BaZnSi2N4 (I-4)

BaZnSi2N4 was built from CaZnSi2N4 (I-4) by replacing Ca by Ba.

Method
The geometry is from r2SCAN (VASP, 520 eV cutoff) under symmetry constraints. Single-point runs followed with the hybrid HSE06 (Quantum ESPRESSO). Values from PBEsol (Quantum ESPRESSO) and the machine-learned potential PET-MAD-S 1.6 follow a separate relaxation.

Computing times, on virtual CPUs of a shared Intel Xeon server
Method | k-points | One run
r2SCAN (VASP) | 8×8×8 | not given
PBEsol (Quantum ESPRESSO) | 8×8×8 | 2.8 min on 2 CPUs
GLLB-SC (GPAW) | 8×8×8 | not given
rMGGAC (VASP) | 8×8×8 | not given
Hartree-Fock (VASP) | 4×4×4 | not given
HSE06 (Quantum ESPRESSO) | 4×4×4 | 10 min on 16 CPUs
PET-MAD-S 1.6 | n/a | under 1 s on 1 CPU
One run is the wall time to compute the 8-atom cell from scratch, at fixed geometry with those k-points, plus any analysis of its bands, orbitals and charges, which differs between methods.

A machine-learned potential finds that this structure, once disturbed, distorts and gains at least 208 meV per atom.

Structure
Tetragonal, I-4 (No. 82), with a = 5.088 Å, c = 7.828 Å
N 8g (0.137, 0.229, 0.360)
Si 2b (0, 0, 1/2), 2c (0, 1/2, 1/4)
Ba 2a (0, 0, 0)
Zn 2d (1/2, 0, 1/4)

Ba has 4 N at 2.55 Å; Zn has 4 N at 2.34 Å; Si has 4 N at 1.75 to 1.77 Å.

Stability
At 0 K, PBEsol finds it unstable, with imaginary vibration at the zone centre (down to 67i cm⁻¹).

Properties
Property | r2SCAN | HSE06 | PBEsol | PET-MAD-S 1.6
Band gap (eV) | 1.11 | 1.85 | 0.82 | n/a
Formation energy (eV/atom) | −0.877 | n/a | −0.810 | −0.873
Volume per atom (Å³) | 12.67 | n/a | 12.59 | 12.63
Harmonic-mean electron mass (m_e) | 0.320 | n/a | 0.299 | n/a
Harmonic-mean hole mass (m_e) | 1.41 | n/a | 1.30 | n/a
Highest TO phonon at Γ (cm⁻¹) | n/a | n/a | 897 | 933

In r2SCAN the gap is direct; the valence edge is mainly N p; the conduction edge is mainly Zn s and N s. Hartree-Fock typically makes a semiconductor's gap 5.9 eV too wide. Hartree-Fock in the program VASP disagrees on the band gap, giving 9.18 eV.